Computed properties of K2SnGeCl6 (P4/mmm)

This crystal was modelled from Rb2SnGeI6 (P4/mmm; itself made from RbGeI3 by substitution) by replacing I by Cl, then replacing Rb by K.

VASP relaxed the cell in PBEsol, with PBE PAW potentials (Cl, K_sv, Ge_d, Sn_d), a 500 eV cutoff, Gaussian smearing of 0.02 eV. A copy was also relaxed with the machine-learned potential PET-MAD-S 1.6.

Computing times, on virtual CPUs of a shared server
Method | k-points | One run
PBEsol (VASP) | 5×5×2 | 3.9 min on 1 CPU
PET-MAD-S 1.6 | n/a | under 1 s on 1 CPU
One run is the wall time to compute the 10-atom cell from scratch, at fixed geometry with those k-points, plus any analysis of its bands, orbitals and charges, which differs between methods.

A machine-learned potential finds that this structure, once disturbed, distorts and gains at least 61 meV per atom.

The crystal is tetragonal (P4/mmm). Its primitive cell in POSCAR format:
K2SnGeCl6
1.0
5.3315 0 0
0 5.3315 0
0 0 10.6657
Ge K Sn Cl
1 2 1 6
Direct
0 0 0
0.5 0.5 0.2294
0.5 0.5 0.7706
0 0 0.5
0 0 0.24
0 0.5 0
0.5 0 0
0 0 0.76
0 0.5 0.5
0.5 0 0.5

Sn has 6 Cl at 2.67 to 2.77 Å; Ge has 6 Cl at 2.56 to 2.67 Å.

Property | Method and value
Formation energy (eV/atom) | PBEsol gives −1.331, PET-MAD-S 1.6 gives −1.469
Volume per atom (Å³) | PBEsol gives 30.32, PET-MAD-S 1.6 gives 31.02

It has no band gap in PBEsol.

At 0 K, PET-MAD-S 1.6 finds it unstable, with imaginary vibration at the zone centre (down to 146i cm⁻¹).